Relaxed structures: HfO2

One point defect at a time was put into HfO2: O vacancy; Hf vacancy; Hf interstitial. The perfect cell has 24 atoms. Its lattice was held, and the atoms relaxed.

A neutral O vacancy in HfO2 (P42/nmc), 24-atom cell, relaxed in PBE (VASP):
23
Lattice="0 7.1776 0 -7.1776 0 0 3.5888 3.5888 5.2286" pbc="T T T"
Hf -3.589 0.016 0.01
Hf -3.589 3.573 0.01
O -3.589 1.794 1.007
O 0 1.794 1.035
O -3.589 5.383 0.972
O 0 5.383 1.031
O -5.399 3.592 1.599
O -1.779 3.592 1.599
O -5.399 7.174 1.599
O -1.779 7.174 1.599
Hf -5.398 5.383 2.589
Hf -1.78 5.383 2.589
Hf -1.739 8.972 2.652
Hf 1.739 8.972 2.652
O -3.589 5.383 3.631
O 0 5.383 3.638
O -3.589 8.972 3.633
O -1.775 3.51 4.206
O 1.775 3.51 4.206
O -1.775 7.256 4.206
O 1.775 7.256 4.206
Hf -3.589 7.196 5.22
Hf -3.589 10.748 5.22

A neutral Hf vacancy in HfO2 (P42/nmc), 24-atom cell, spin-polarized, relaxed in PBE (VASP):
{"group": "I-4m2", "cell": {"a": 7.178, "c": 10.457}, "sites": [["Hf", "2d", 0, 0.5, 0.75], ["Hf", "4e", 0, 0, 0.2606], ["Hf", "8g", 0.2482, 0.2482, 0.5], ["O", "8i", 0, 0.223, 0.401], ["O", "8i", 0, 0.2341, 0.8964], ["O", "8i", 0, 0.2445, 0.1376], ["O", "8i", 0, 0.2631, 0.6462]]}

A neutral Hf interstitial in HfO2 (P42/nmc), 24-atom cell, relaxed in PBE (VASP):
{"group": "I-4m2", "cell": {"a": 7.178, "c": 10.457}, "sites": [["Hf", "2a", 0, 0, 0], ["Hf", "2c", 0, 0.5, 0.25], ["Hf", "2d", 0, 0.5, 0.75], ["Hf", "4e", 0, 0, 0.2607], ["Hf", "8g", 0.2358, 0.2358, 0.5], ["O", "8i", 0, 0.2385, 0.1399], ["O", "8i", 0, 0.2435, 0.6375], ["O", "8i", 0, 0.2634, 0.3853], ["O", "8i", 0, 0.2656, 0.8907]]}
